Relaxed structures: In2AlGaS6

One point defect at a time was put into In2AlGaS6: In vacancy (site 1 of 2); Al-on-In antisite (site 2 of 2); Li interstitial. The perfect cell has 30 atoms. Its lattice was held, and the atoms relaxed.

In2AlGaS6 (R3), relaxed in PBEsol (GPAW):
{"group": "R3", "cell": {"a": 6.331, "c": 16.922}, "sites": [["Al", "3a", 0, 0, 0.8491], ["Ga", "3a", 0, 0, 0.353], ["In", "3a", 0, 0, 0.1432], ["In", "3a", 0, 0, 0.6393], ["S", "9b", 0.0473, 0.3491, 0.9188], ["S", "9b", 0.0498, 0.6907, 0.4196]]}

A neutral In vacancy (site 1 of 2) in In2AlGaS6 (R3), 30-atom cell, relaxed in PBEsol (GPAW):
29
Lattice="-6.331 0 0 -3.1655 -5.4828 0 0 0 16.9218" pbc="T T T"
Ga -3.238 -1.69 0.387
S -5.519 -5.21 1.404
S -8.238 -3.422 1.413
S -5.317 -1.994 1.493
In -3.21 -5.375 2.464
Al -6.427 -3.616 3.096
S -7.679 -5.249 4.266
S -4.414 -3.897 4.29
S -7.294 -1.695 4.251
In -3.34 -1.81 5.202
Ga -0.265 -0.114 6.066
S -2.503 -3.648 7.065
S -5.177 -1.733 7.13
S -2.353 -0.431 7.186
In -6.449 -3.683 7.96
Al -3.341 -2.36 8.96
S -4.598 -4.125 9.739
S -7.512 -2.39 9.866
S -4.197 -0.65 10.501
Ga -6.125 -3.64 11.471
S -4.938 -1.563 12.166
S -4.699 -5.239 12.686
S -8.158 -3.777 12.768
In -2.769 -1.639 13.714
Al -3.021 -5.122 14.366
S -3.909 -3.285 15.494
S -4.146 -0.101 15.468
S -1.005 -1.374 15.557
In -6.299 -3.484 16.429

A neutral Al-on-In antisite (site 2 of 2) in In2AlGaS6 (R3), 30-atom cell, relaxed in PBEsol (GPAW):
30
Lattice="-6.331 0 0 -3.1655 -5.4828 0 0 0 16.9218" pbc="T T T"
Ga -3.165 -1.828 0.42
S -5.352 -5.348 1.5
S -8.286 -3.657 1.5
S -5.355 -1.961 1.5
Al 0 0 2.578
Al -6.331 -3.655 3.006
S -7.637 -5.324 4.173
S -4.233 -3.952 4.173
S -7.123 -1.69 4.173
In -3.165 -1.828 5.101
Ga 0 0 5.971
S -2.329 -3.498 7.045
S -5.03 -1.717 7.045
S -2.137 -0.268 7.045
In -6.331 -3.655 8.069
Al -3.165 -1.828 8.702
S -7.139 -5.4 9.893
S -4.416 -3.482 9.893
S -7.438 -2.083 9.893
In 0 0 10.834
Ga -6.331 -3.655 11.637
S -5.034 -5.354 12.753
S -8.45 -3.929 12.753
S -5.508 -1.683 12.753
In -3.165 -1.828 13.742
Al 0 0 14.418
S -3.98 -3.556 15.581
S -1.261 -1.669 15.581
S -4.255 -0.258 15.581
In -6.331 -3.655 16.514

A neutral Li interstitial in In2AlGaS6 (R3), 30-atom cell, relaxed in PBEsol (GPAW):
31
Lattice="-6.331 0 0 -3.1655 -5.4828 0 0 0 16.9218" pbc="T T T"
Ga -3.165 -1.828 0.27
S -5.485 -5.351 1.405
S -8.222 -3.54 1.405
S -5.286 -2.075 1.405
In 0 0 2.396
Al -6.331 -3.655 2.88
S -7.543 -5.292 4.225
S -4.307 -3.886 4.225
S -7.142 -1.787 4.225
In -3.165 -1.828 5.149
Li -6.331 -3.655 5.659
Ga 0 0 5.985
S -2.257 -3.512 7.076
S -5.079 -1.772 7.076
S -2.161 -0.198 7.076
In -6.331 -3.655 8.418
Al -3.165 -1.828 8.648
S -4.339 -3.419 9.984
S -1.201 -2.048 9.984
S -3.957 -0.016 9.984
In 0 0 10.822
Ga -6.331 -3.655 11.757
S -5.019 -5.361 12.766
S -8.464 -3.939 12.766
S -5.51 -1.666 12.766
In -3.165 -1.828 13.697
Al 0 0 14.378
S -3.973 -3.575 15.535
S -1.249 -1.653 15.535
S -4.275 -0.255 15.535
In -6.331 -3.655 16.394
